Relaxed structures: Mg3Se2Te

In Mg3Se2Te, one Te atom in 8 was replaced by As or Sb. All runs used one cell of 48 atoms, in which the atoms and the lattice relaxed.

As substituting for Te in Mg3Se2Te (Cc), 1 in 8, spin-polarized, relaxed in HSE06:
48
Lattice="-6.1688 6.5311 7.0059 -6.1654 -6.4712 6.9534 8.7933 -6.4749 7.0351" pbc="T T T"
Mg -1.229 -1.087 3.53
Te 1.463 -0.997 4.281
Se -2.328 1.078 4.432
Se -2.361 -3.21 4.537
Mg -6.086 -5.417 6.986
Mg 1.293 -5.396 7.022
Mg -2.426 1.075 7.01
Mg -5.99 3.419 7.025
Mg 1.492 -1.173 7.08
Mg -2.341 -3.181 7.178
Mg -6.016 -1.198 7.156
As -3.608 -5.477 7.816
Te 3.918 -5.355 7.93
Se 0.164 -3.248 7.908
Se -3.571 -1.051 7.948
Te 0.199 1.137 7.913
Se -3.572 3.183 7.943
Mg 0.125 -7.533 10.477
Mg -3.336 -5.119 10.487
Mg -7.192 -3.34 10.497
Mg 0.333 -3.303 10.5
Mg -3.652 -0.982 10.522
Mg -3.446 3.171 10.521
Mg 4.018 -5.234 10.683
Mg -7.225 1.272 10.672
Mg 0.286 1.27 10.674
Se -1.023 -9.651 11.402
Te 2.728 -7.576 11.434
Se -0.962 -5.358 11.392
Se -4.745 -3.151 11.377
Te -8.507 -1.067 11.435
Te -1.023 -1.064 11.421
Se -4.771 1.157 11.446
Se 2.729 -3.142 11.463
Mg -0.913 -9.567 13.995
Mg -1.124 -5.361 13.988
Mg -4.661 -3.057 13.984
Mg -0.941 -1.159 14.176
Mg -8.488 -1.138 14.223
Se 1.498 -9.774 14.942
Se -2.239 -7.522 14.883
Te 1.481 -5.328 14.948
Se -2.249 -3.244 14.945
Se -5.988 -1.028 14.903
Se 1.496 -1.025 14.983
Mg -2.312 -7.489 17.479
Mg -2.128 -3.319 17.545
Se -3.44 -5.359 18.426

As substituting for Te in Mg3Se2Te (Cc), 1 in 8, spin-polarized, relaxed in PBEsol:
48
Lattice="-6.1327 6.4992 6.9478 -6.1322 -6.4753 6.9263 8.7738 -6.4759 7.0353" pbc="T T T"
Mg -1.219 -1.08 3.508
Te 1.463 -1.008 4.267
Se -2.312 1.08 4.404
Se -2.344 -3.191 4.503
Mg -6.038 -5.417 6.964
Mg 1.29 -5.405 7.011
Mg -2.405 1.044 6.972
Mg -5.958 3.399 6.981
Mg -2.342 -3.223 7.135
Mg -5.979 -1.217 7.124
Mg 1.502 -1.198 7.061
As -3.57 -5.476 7.76
Te 3.911 -5.36 7.911
Se 0.166 -3.259 7.871
Se -3.54 -1.073 7.901
Te 0.214 1.116 7.869
Se -3.552 3.143 7.902
Mg 0.152 -7.548 10.449
Mg -3.293 -5.163 10.399
Mg -7.147 -3.344 10.467
Mg 0.354 -3.326 10.452
Mg -3.619 -1.014 10.464
Mg -3.415 3.126 10.472
Mg 0.301 1.246 10.626
Mg -7.177 1.261 10.611
Mg 4.021 -5.241 10.658
Se -0.932 -5.378 11.344
Se -4.698 -3.19 11.305
Se -1.004 -9.651 11.378
Te 2.744 -7.584 11.406
Se 2.737 -3.153 11.428
Te -8.467 -1.059 11.41
Te -0.999 -1.089 11.363
Se -4.734 1.116 11.387
Mg -1.101 -5.387 13.927
Mg -4.61 -3.094 13.904
Mg -0.881 -9.581 13.962
Mg -0.911 -1.192 14.112
Mg -8.439 -1.178 14.206
Se -2.203 -7.54 14.836
Se -5.933 -1.075 14.825
Se 1.516 -9.783 14.921
Te 1.497 -5.351 14.894
Se -2.215 -3.273 14.875
Se 1.517 -1.044 14.915
Mg -2.28 -7.506 17.422
Mg -2.081 -3.356 17.464
Se -3.401 -5.379 18.353

As substituting for Te in Mg3Se2Te (Cc), 1 in 8, spin-polarized, relaxed in r2SCAN:
48
Lattice="-6.1609 6.5221 6.9939 -6.1588 -6.4734 6.9507 8.7871 -6.4757 7.0365" pbc="T T T"
Mg -1.229 -1.085 3.525
Te 1.459 -1.006 4.285
Se -2.326 1.078 4.426
Se -2.358 -3.207 4.528
Mg -6.069 -5.417 6.984
Mg 1.29 -5.4 7.02
Mg -2.424 1.068 7.002
Mg -5.982 3.415 7.015
Mg 1.492 -1.182 7.085
Mg -2.345 -3.192 7.166
Mg -6.007 -1.203 7.152
As -3.596 -5.47 7.809
Te 3.915 -5.356 7.928
Se 0.161 -3.254 7.902
Se -3.564 -1.056 7.939
Te 0.201 1.134 7.906
Se -3.567 3.175 7.935
Mg 0.128 -7.538 10.473
Mg -3.331 -5.137 10.468
Mg -7.181 -3.346 10.494
Mg 0.334 -3.315 10.492
Mg -3.645 -0.993 10.509
Mg -3.438 3.155 10.512
Mg 4.017 -5.237 10.681
Mg -7.214 1.267 10.661
Mg 0.289 1.263 10.667
Se -1.02 -9.652 11.401
Te 2.729 -7.581 11.431
Se -0.961 -5.366 11.384
Se -4.734 -3.164 11.362
Te -8.499 -1.068 11.434
Te -1.018 -1.073 11.411
Se -4.763 1.143 11.435
Se 2.728 -3.146 11.457
Mg -0.905 -9.571 13.992
Mg -1.123 -5.37 13.976
Mg -4.651 -3.065 13.968
Mg -0.934 -1.168 14.166
Mg -8.481 -1.144 14.226
Se 1.503 -9.778 14.943
Se -2.232 -7.529 14.878
Te 1.482 -5.333 14.939
Se -2.243 -3.252 14.932
Se -5.978 -1.04 14.89
Se 1.501 -1.029 14.97
Mg -2.31 -7.496 17.471
Mg -2.12 -3.333 17.528
Se -3.433 -5.367 18.415

Sb substituting for Te in Mg3Se2Te (Cc), 1 in 8, spin-polarized, relaxed in HSE06:
48
Lattice="-6.1971 6.5587 7.0311 -6.1903 -6.48 6.9648 8.8253 -6.4878 7.0402" pbc="T T T"
Mg -1.235 -1.08 3.521
Te 1.459 -0.995 4.299
Se -2.341 1.083 4.429
Se -2.361 -3.204 4.531
Mg 1.302 -5.4 7.033
Mg -2.447 1.076 7.012
Mg -6.011 3.443 7.041
Mg 1.509 -1.156 7.1
Mg -2.276 -3.087 7.171
Mg -6.042 -1.195 7.167
Sb -3.63 -5.519 7.832
Te 3.93 -5.363 7.937
Se 0.205 -3.236 7.937
Te 0.181 1.147 7.913
Se -3.595 -1.03 7.97
Se -3.591 3.167 7.963
Mg 0.117 -7.537 10.503
Mg -7.22 -3.35 10.493
Mg 0.333 -3.294 10.536
Mg -3.675 -0.961 10.55
Mg -3.468 3.203 10.545
Mg -3.35 -5.088 10.646
Mg 4.03 -5.236 10.694
Mg -7.25 1.291 10.709
Mg 0.256 1.288 10.673
Se -1.039 -9.662 11.41
Te 2.734 -7.582 11.448
Se -4.789 -3.114 11.436
Te -8.53 -1.074 11.418
Te -1.042 -1.053 11.445
Se -0.944 -5.355 11.454
Se 2.74 -3.14 11.484
Se -4.792 1.184 11.481
Mg 2.569 -11.914 13.991
Mg -0.951 -9.566 14.009
Mg -1.096 -5.361 14.047
Mg -4.667 -3.057 14.039
Mg -8.431 -1.253 14.194
Mg -0.982 -1.158 14.206
Se 1.46 -9.767 14.945
Se -2.25 -7.514 14.915
Te 1.512 -5.326 14.987
Se -2.257 -3.254 14.991
Se -5.969 -1.024 14.952
Se 1.453 -1.039 15.004
Mg -2.329 -7.49 17.516
Mg -2.145 -3.305 17.597
Se -3.491 -5.353 18.425

Sb substituting for Te in Mg3Se2Te (Cc), 1 in 8, spin-polarized, relaxed in PBEsol:
48
Lattice="-6.1737 6.5486 7.004 -6.1662 -6.4488 6.9188 8.8053 -6.4573 7.0057" pbc="T T T"
Mg -1.235 -1.08 3.507
Te 1.467 -0.956 4.235
Se -2.331 1.079 4.407
Se -2.355 -3.193 4.522
Mg 1.303 -5.367 6.994
Mg 1.513 -1.136 7.042
Mg -2.437 1.065 6.978
Mg -5.982 3.45 7.009
Mg -6.018 -1.187 7.133
Mg -2.279 -3.111 7.155
Sb -3.625 -5.53 7.814
Te 3.925 -5.335 7.891
Se 0.21 -3.207 7.885
Se -3.579 -1.034 7.932
Te 0.186 1.151 7.874
Se -3.573 3.155 7.921
Mg 0.123 -7.489 10.444
Mg -7.187 -3.33 10.439
Mg 0.351 -3.26 10.475
Mg -3.663 -0.925 10.499
Mg -3.445 3.219 10.492
Mg 4.027 -5.2 10.642
Mg -3.314 -5.002 10.567
Mg 0.265 1.301 10.63
Mg -7.222 1.309 10.66
Se -1.026 -9.611 11.339
Te 2.734 -7.542 11.386
Se -0.922 -5.312 11.392
Se -4.775 -3.067 11.388
Se 2.745 -3.108 11.427
Te -8.497 -1.054 11.351
Te -1.035 -1.035 11.386
Se -4.77 1.214 11.426
Mg 2.568 -11.862 13.932
Mg -0.936 -9.51 13.929
Mg -1.076 -5.32 13.973
Mg -4.635 -3.024 13.976
Mg -8.384 -1.238 14.12
Mg -0.976 -1.141 14.141
Se -2.234 -7.465 14.825
Se 1.461 -9.719 14.868
Te 1.526 -5.287 14.91
Se -2.24 -3.232 14.929
Se -5.934 -0.996 14.877
Se 1.45 -1.025 14.939
Mg -2.31 -7.432 17.417
Mg -2.122 -3.273 17.524
Se -3.467 -5.313 18.345

Sb substituting for Te in Mg3Se2Te (Cc), 1 in 8, spin-polarized, relaxed in r2SCAN:
48
Lattice="-6.1928 6.5532 7.0239 -6.186 -6.478 6.961 8.8211 -6.4859 7.038" pbc="T T T"
Mg -1.237 -1.079 3.517
Te 1.455 -1 4.299
Se -2.34 1.083 4.426
Se -2.359 -3.202 4.526
Mg 1.301 -5.399 7.03
Mg -2.446 1.074 7.006
Mg -6.005 3.443 7.036
Mg 1.509 -1.16 7.101
Mg -2.279 -3.089 7.164
Mg -6.037 -1.196 7.165
Sb -3.625 -5.513 7.826
Te 3.929 -5.36 7.933
Se 0.203 -3.237 7.931
Te 0.182 1.146 7.907
Se -3.592 -1.029 7.964
Se -3.588 3.163 7.957
Mg 0.119 -7.535 10.497
Mg -7.212 -3.353 10.487
Mg 0.334 -3.299 10.528
Mg -3.673 -0.965 10.541
Mg -3.465 3.194 10.538
Mg -3.345 -5.095 10.632
Mg 4.029 -5.234 10.691
Mg -7.243 1.289 10.702
Mg 0.256 1.286 10.667
Se -1.037 -9.658 11.405
Te 2.736 -7.582 11.444
Se -0.943 -5.357 11.446
Se -4.783 -3.119 11.426
Te -8.524 -1.075 11.413
Te -1.04 -1.057 11.436
Se 2.739 -3.139 11.478
Se -4.788 1.178 11.473
Mg 2.572 -11.909 13.983
Mg -0.946 -9.561 14.002
Mg -1.098 -5.362 14.037
Mg -4.66 -3.057 14.026
Mg -8.425 -1.255 14.19
Mg -0.979 -1.162 14.198
Se 1.46 -9.765 14.939
Se -2.247 -7.513 14.908
Se -5.963 -1.027 14.941
Te 1.51 -5.324 14.978
Se -2.254 -3.256 14.981
Se 1.454 -1.039 14.993
Mg -2.327 -7.489 17.506
Mg -2.141 -3.31 17.584
Se -3.488 -5.355 18.413
